Crystal record: Pd5Ag4Zn (P4/mmm)

The starting structure is a calculated one from the Alexandria database (agm006115973).

Structure relaxed by r2SCAN in our DFT code. Also run on that structure: the hybrid HSE06 (our DFT code). Relaxed separately: PBEsol (our DFT code) and the machine-learned potential PET-OMAD-S.

Computing times, on virtual CPUs of a shared Intel Xeon server
Method | k-points | One run
r2SCAN (our DFT code) | 12×12×2 | 2.5 min on 2 CPUs
r2SCAN (VASP) | 12×12×2 | not given
PBEsol (our DFT code) | 12×12×2 | 2.8 min on 1 CPU
r2SCAN+D3(BJ)-ATM (our DFT code) | 12×12×2 | 2.3 min on 1 CPU
HSE06 (our DFT code) | 11×11×2 | 98 s on 8 CPUs
HSE12 (our DFT code) | 11×11×2 | 3.3 min on 8 CPUs
PET-OMAD-S | n/a | under 1 s on 1 CPU
One run is the wall time to compute the 10-atom cell from scratch, at fixed geometry with those k-points, plus any analysis of its bands, orbitals and charges, which differs between methods.

HSE06 tends to make a metal's bands too wide and its moments too large, so a GGA is often nearer to measurement. The density of states is a broadened average over interpolated bands, and can be 20% or more from the value at the Fermi level itself.

The crystal is tetragonal (P4/mmm). Its primitive cell in POSCAR format:
Pd5Ag4Zn
1.0
2.8789 0 0
0 2.8789 0
0 0 18.8403
Zn Pd Ag
1 5 4
Direct
0.5 0.5 0.5
0 0 0
0 0 0.2069
0 0 0.7931
0 0 0.4154
0 0 0.5846
0.5 0.5 0.1034
0.5 0.5 0.8966
0.5 0.5 0.3098
0.5 0.5 0.6902

Property | Method and value
Formation energy (eV/atom) | r2SCAN gives −0.190, PBEsol gives −0.156, PET-OMAD-S gives −0.144
Volume per atom (Å³) | r2SCAN gives 15.61, PBEsol gives 15.17, PET-OMAD-S gives 15.17
Bulk modulus (GPa) | PBEsol gives 157, PET-OMAD-S gives 146
Density of states at E_F (states/eV per atom) | r2SCAN gives 0.34, HSE06 gives 0.26, PBEsol gives 0.40
Shear modulus (GPa) | PBEsol gives 47, PET-OMAD-S gives 39
Debye temperature from elasticity (K) | PBEsol gives 278, PET-OMAD-S gives 252
Highest phonon at Γ (cm⁻¹) | PBEsol gives 230, PET-OMAD-S gives 226

It has no band gap in r2SCAN. It has none in HSE06 or HSE12 either.

At 0 K, PBEsol finds no imaginary vibration at the zone centre.